Magnetic moments of Eu3BiSb5 (P21/m)

The starting structure is that of BaSb2 (P21/m), with Ba replaced by Eu, and the Sb on one of its sites replaced by Bi.

Method
VASP relaxed the atoms and the lattice in PBE+U, with PBE PAW potentials (Sb, Eu, Bi), a 520 eV cutoff, Gaussian smearing of 0.1 eV, U = 6 eV on Eu f and 3×6×3 k-points along the computed cell's own vectors. The spins are collinear and spin–orbit coupling is left out, so no moment has an orbital part. An atom's moment is the part within a sphere round it, so the atoms' moments needn't add up to the cell's.

Computing times, on virtual CPUs of a shared Intel Xeon server
Method | k-points | Work | Runs | Total CPU time
PBE+U (VASP) | 3×6×3 | 1 cell of 18 atoms, relaxed | 6 | 69 h
A total includes any relaxation, mostly from another method's geometry, and further runs for band edges, spin states, other properties or references, whose cells and meshes can differ.

The PBE+U formation energy is against the pure elements, each relaxed by the same method, and has no fitted corrections. In a test on known compounds, such values lay typically 0.05 eV per atom from measured enthalpies, and over 0.18 in one case of ten. It doesn't show whether the crystal is stable against other compounds.

Structure
The crystal is monoclinic, P21/m (No. 11), with a = 11.305 Å, b = 4.383 Å, c = 11.511 Å, β = 101.2°. These and the sites are of the conventional cell, and the computed one has 18 atoms.

Element | Site | Position | Spin moment in PBE+U (μB)
Sb | 2e | 0.4385, 1/4, 0.0546 | −0.03
Sb | 2e | 0.0836, 1/4, 0.0943 | −0.02
Sb | 2e | 0.7653, 1/4, 0.3993 | −0.03
Sb | 2e | 0.2424, 3/4, 0.2288 | −0.02
Sb | 2e | 0.1166, 1/4, 0.7151 | −0.03
Eu | 2e | 0.7751, 1/4, 0.0693 | 6.72
Eu | 2e | 0.4414, 1/4, 0.7377 | 6.73
Eu | 2e | 0.0989, 1/4, 0.3932 | 6.72
Bi | 2e | 0.4117, 1/4, 0.4271 | −0.02

Results
Property | Method and value
Net spin moment of the 18-atom cell | PBE+U gives 41.99 μB
Formation energy | PBE+U gives −0.682 eV/atom
Volume | PBE+U gives 31.09 Å³ per atom

In PBE+U the state given has parallel spins, and no gap or one of under 0.1 eV. Its spins started with sizes of 7 μB on Eu. The crystal was relaxed from a start with parallel spins. No other order was tried, so the true one is left open. The relaxation kept the symmetry of the atoms and their starting spins. Any distortions of under 0.02 Å were then averaged out.